Relaxed structures: BaY2Se3

The Y and Ba atoms of BaY2Se3 were arranged in different patterns on the sites that they share. All patterns used one cell of 12 atoms with 6 of these sites, and the atoms and the lattice relaxed.

BaY2Se3 (P-3m1), C2/m order, relaxed in r2SCAN (VASP):
{"group": "P-3m1", "cell": {"a": 4.209, "c": 10.648}, "sites": [["Ba", "1a", 0, 0, 0], ["Se", "1b", 0, 0, 0.5], ["Se", "2d", "1/3", "2/3", 0.2004], ["Y", "2d", "1/3", "2/3", 0.6494]]}

BaY2Se3 (P-3m1), P3m1 order with 33% unlike pairs, relaxed in r2SCAN (VASP):
{"group": "P-3m1", "cell": {"a": 4.209, "c": 10.651}, "sites": [["Ba", "1a", 0, 0, 0], ["Se", "1b", 0, 0, 0.5], ["Se", "2d", "1/3", "2/3", 0.2004], ["Y", "2d", "1/3", "2/3", 0.6494]]}

BaY2Se3 (P-3m1), P3m1 order with 33% unlike pairs, relaxed in PBEsol (VASP):
{"group": "P-3m1", "cell": {"a": 4.153, "c": 10.513}, "sites": [["Ba", "1a", 0, 0, 0], ["Se", "1b", 0, 0, 0.5], ["Se", "2d", "1/3", "2/3", 0.1994], ["Y", "2d", "1/3", "2/3", 0.6495]]}

BaY2Se3 (P-3m1), P-3m1 order, relaxed in PBEsol (VASP):
{"group": "P-3m1", "cell": {"a": 4.183, "c": 20.807}, "sites": [["Ba", "2d", "1/3", "2/3", 0.0973], ["Se", "1a", 0, 0, 0], ["Se", "1b", 0, 0, 0.5], ["Se", "2d", "1/3", "2/3", 0.3496], ["Se", "2d", "1/3", "2/3", 0.8009], ["Y", "2c", 0, 0, 0.2752], ["Y", "2d", "1/3", "2/3", 0.5761]]}

BaY2Se3 (P-3m1), P3m1 order with 17% unlike pairs, relaxed in r2SCAN (VASP):
{"group": "P-3m1", "cell": {"a": 4.237, "c": 21.089}, "sites": [["Ba", "2d", "1/3", "2/3", 0.0971], ["Se", "1a", 0, 0, 0], ["Se", "1b", 0, 0, 0.5], ["Se", "2d", "1/3", "2/3", 0.3495], ["Se", "2d", "1/3", "2/3", 0.8006], ["Y", "2c", 0, 0, 0.2753], ["Y", "2d", "1/3", "2/3", 0.5763]]}

BaY2Se3 (P-3m1), P3m1 order with 17% unlike pairs, relaxed in PBEsol (VASP):
{"group": "P-3m1", "cell": {"a": 4.184, "c": 20.806}, "sites": [["Ba", "2d", "1/3", "2/3", 0.0973], ["Se", "1a", 0, 0, 0], ["Se", "1b", 0, 0, 0.5], ["Se", "2d", "1/3", "2/3", 0.3496], ["Se", "2d", "1/3", "2/3", 0.8009], ["Y", "2c", 0, 0, 0.2752], ["Y", "2d", "1/3", "2/3", 0.5761]]}
